Computed properties of Al3InGa2Te6 (Cm)

This crystal was built from In2GaTe3 (C2/m; itself made from InTe by substitution) by replacing 75% of the In by Al in an ordered pattern.

Method
r2SCAN: meta-GGA DFT (VASP), gave the structure
PBEsol: plane-wave DFT (GPAW), relaxed for itself
PET-OMat-S: machine-learned potential, relaxed for itself

Computing times, on virtual CPUs of a shared Intel Xeon server
Method | k-points | One run
r2SCAN (VASP) | 7×7×7 | not given
PBEsol (GPAW) | 7×7×7 | 6.2 min on 8 CPUs
SCAN (VASP) | 7×7×7 | not given
PET-OMat-S | n/a | under 1 s on 1 CPU
One run is the wall time to compute the 12-atom cell from scratch, at fixed geometry with those k-points, plus any analysis of its bands, orbitals and charges, which differs between methods.

The density of states is a broadened average over interpolated bands, and can be 20% or more from the value at the Fermi level itself.

Structure
The crystal is monoclinic (Cm). Its primitive cell in extended XYZ format, in Å:
12
Lattice="0 -4.1633 0 -7.0347 2.0816 -0.0041 -1.9251 2.0816 -10.7763" pbc="T T T"
Ga -1.893 -2.082 -0.864
Ga -7.114 2.082 -9.922
In -2.547 0 -4.465
Al -3.246 2.082 -8.14
Al -6.405 0 -6.332
Al -5.739 -2.082 -2.622
Te -8.948 0 -10.774
Te -8.241 2.082 -7.21
Te -4.656 2.082 -5.462
Te -7.483 0 -3.627
Te -4.021 0 -1.833
Te -4.979 0 -8.826

Stability
At 0 K, PET-OMat-S finds no imaginary vibration in a supercell of 24 atoms.

Properties
Property | Method and value
Formation energy (eV/atom) | r2SCAN gives −0.271, PBEsol gives −0.255, PET-OMat-S gives −0.250
Volume per atom (Å³) | r2SCAN gives 26.30, PBEsol gives 25.26, PET-OMat-S gives 26.76
Bulk modulus (GPa) | PET-OMat-S gives 19
Density of states within 0.4 eV of E_F (states/eV per atom) | r2SCAN gives 0.33, PBEsol gives 0.37

It has no band gap in r2SCAN.